Relaxed structures: Li2AuSb

Superlattices of Li2AuSb and Li2AgSb were built with (001) interfaces. Each has n planes of Au and then n of Ag, and n was varied. Each stands free: its atoms and lattice relaxed, so the two kinds of layer share one in-plane lattice. The two pure crystals are given unstrained, in the same structure.

Li2AuSb (F-43m), unstable to distortion according to a learned potential, relaxed in r2SCAN (VASP):
{"group": "F-43m", "cell": {"a": 6.544}, "sites": [["Au", "4d", 0.25, 0.25, 0.75], ["Li", "4b", 0, 0, 0.5], ["Li", "4c", 0.25, 0.25, 0.25], ["Sb", "4a", 0, 0, 0]]}

Li4AgAuSb2 (P-4m2), 1 + 1 superlattice, unstable to distortion according to a learned potential, relaxed in PBEsol (VASP):
{"group": "P-4m2", "cell": {"a": 4.639, "c": 6.46}, "sites": [["Ag", "1b", 0.5, 0.5, 0], ["Au", "1d", 0, 0, 0.5], ["Li", "1a", 0, 0, 0], ["Li", "1c", 0.5, 0.5, 0.5], ["Li", "2g", 0, 0.5, 0.7409], ["Sb", "2g", 0, 0.5, 0.2486]]}

Li4AgAuSb2 (P-4m2), 1 + 1 superlattice, unstable to distortion according to a learned potential, relaxed in LDA (SIESTA):
{"group": "P-4m2", "cell": {"a": 4.608, "c": 6.409}, "sites": [["Ag", "1b", 0.5, 0.5, 0], ["Au", "1d", 0, 0, 0.5], ["Li", "1a", 0, 0, 0], ["Li", "1c", 0.5, 0.5, 0.5], ["Li", "2g", 0, 0.5, 0.7422], ["Sb", "2g", 0, 0.5, 0.2476]]}

Li4AgAuSb2 (P-4m2), 2 + 2 superlattice, unstable to distortion according to a learned potential, relaxed in r2SCAN (VASP):
{"group": "P-4m2", "cell": {"a": 4.661, "c": 13.076}, "sites": [["Ag", "2g", 0, 0.5, 0.8731], ["Au", "2g", 0, 0.5, 0.3776], ["Li", "1a", 0, 0, 0], ["Li", "1d", 0, 0, 0.5], ["Li", "2f", 0.5, 0.5, 0.2555], ["Li", "2g", 0, 0.5, 0.1263], ["Li", "2g", 0, 0.5, 0.6221], ["Sb", "1b", 0.5, 0.5, 0], ["Sb", "1c", 0.5, 0.5, 0.5], ["Sb", "2e", 0, 0, 0.2515]]}

Li4AgAuSb2 (P-4m2), 2 + 2 superlattice, unstable to distortion according to a learned potential, relaxed in PBEsol (VASP):
{"group": "P-4m2", "cell": {"a": 4.64, "c": 12.909}, "sites": [["Ag", "2g", 0, 0.5, 0.8736], ["Au", "2g", 0, 0.5, 0.3771], ["Li", "1a", 0, 0, 0], ["Li", "1d", 0, 0, 0.5], ["Li", "2f", 0.5, 0.5, 0.2548], ["Li", "2g", 0, 0.5, 0.1264], ["Li", "2g", 0, 0.5, 0.6237], ["Sb", "1b", 0.5, 0.5, 0], ["Sb", "1c", 0.5, 0.5, 0.5], ["Sb", "2e", 0, 0, 0.2508]]}

Li4AgAuSb2 (P-4m2), 2 + 2 superlattice, unstable to distortion according to a learned potential, relaxed in LDA (SIESTA):
{"group": "P-4m2", "cell": {"a": 4.604, "c": 12.836}, "sites": [["Ag", "2g", 0, 0.5, 0.8742], ["Au", "2g", 0, 0.5, 0.3762], ["Li", "1a", 0, 0, 0], ["Li", "1d", 0, 0, 0.5], ["Li", "2f", 0.5, 0.5, 0.254], ["Li", "2g", 0, 0.5, 0.1257], ["Li", "2g", 0, 0.5, 0.6239], ["Sb", "1b", 0.5, 0.5, 0], ["Sb", "1c", 0.5, 0.5, 0.5], ["Sb", "2e", 0, 0, 0.2498]]}

Li2AgSb (F-43m), unstable to distortion according to a learned potential, relaxed in r2SCAN (VASP):
{"group": "F-43m", "cell": {"a": 6.601}, "sites": [["Ag", "4c", 0.25, 0.25, 0.25], ["Li", "4b", 0, 0, 0.5], ["Li", "4d", 0.25, 0.25, 0.75], ["Sb", "4a", 0, 0, 0]]}

Li2AgSb (F-43m), unstable to distortion according to a learned potential, relaxed in LDA (SIESTA):
{"group": "F-43m", "cell": {"a": 6.491}, "sites": [["Ag", "4c", 0.25, 0.25, 0.25], ["Li", "4b", 0, 0, 0.5], ["Li", "4d", 0.25, 0.25, 0.75], ["Sb", "4a", 0, 0, 0]]}
